Relaxed structures: Hf2Sb

In Hf2Sb, every Sb atom was replaced by As or Cd. Each began in the structure of Hf2Sb, and the atoms and the lattice relaxed within its symmetry.

Hf2Sb (I4/mmm), relaxed in rMS-RPBEl (VASP):
{"group": "I4/mmm", "cell": {"a": 3.679, "c": 9.522}, "sites": [["Hf", "4e", 0, 0, 0.3375], ["Sb", "2a", 0, 0, 0]]}

Hf2Sb (I4/mmm), relaxed in r2SCAN+SOC (our DFT code):
{"group": "I4/mmm", "cell": {"a": 3.69, "c": 9.53}, "sites": [["Hf", "4e", 0, 0, 0.3377], ["Sb", "2a", 0, 0, 0]]}

Hf2As (I4/mmm), relaxed in r2SCAN (our DFT code):
{"group": "I4/mmm", "cell": {"a": 3.488, "c": 9.602}, "sites": [["As", "2a", 0, 0, 0], ["Hf", "4e", 0, 0, 0.3459]]}

Hf2As (I4/mmm), relaxed in PBEsol (our DFT code):
{"group": "I4/mmm", "cell": {"a": 3.466, "c": 9.467}, "sites": [["As", "2a", 0, 0, 0], ["Hf", "4e", 0, 0, 0.345]]}

Hf2As (I4/mmm), relaxed in rMS-RPBEl (VASP):
{"group": "I4/mmm", "cell": {"a": 3.482, "c": 9.556}, "sites": [["As", "2a", 0, 0, 0], ["Hf", "4e", 0, 0, 0.3454]]}

Hf2As (I4/mmm), relaxed in r2SCAN+SOC (our DFT code):
{"group": "I4/mmm", "cell": {"a": 3.486, "c": 9.59}, "sites": [["As", "2a", 0, 0, 0], ["Hf", "4e", 0, 0, 0.3458]]}

Hf2Cd (I4/mmm), held on the lattice of Hf2Sb, relaxed in r2SCAN (our DFT code):
{"group": "I4/mmm", "cell": {"a": 3.693, "c": 9.535}, "sites": [["Cd", "2a", 0, 0, 0], ["Hf", "4e", 0, 0, 0.3352]]}

Hf2Cd (I4/mmm), held on the lattice of Hf2Sb, relaxed in PBEsol (our DFT code):
{"group": "I4/mmm", "cell": {"a": 3.661, "c": 9.449}, "sites": [["Cd", "2a", 0, 0, 0], ["Hf", "4e", 0, 0, 0.335]]}

Hf2Cd (I4/mmm), held on the lattice of Hf2Sb, relaxed in rMS-RPBEl (VASP):
{"group": "I4/mmm", "cell": {"a": 3.679, "c": 9.522}, "sites": [["Cd", "2a", 0, 0, 0], ["Hf", "4e", 0, 0, 0.335]]}

Hf2Cd (I4/mmm), held on the lattice of Hf2Sb, relaxed in r2SCAN+SOC (our DFT code):
{"group": "I4/mmm", "cell": {"a": 3.69, "c": 9.53}, "sites": [["Cd", "2a", 0, 0, 0], ["Hf", "4e", 0, 0, 0.3353]]}
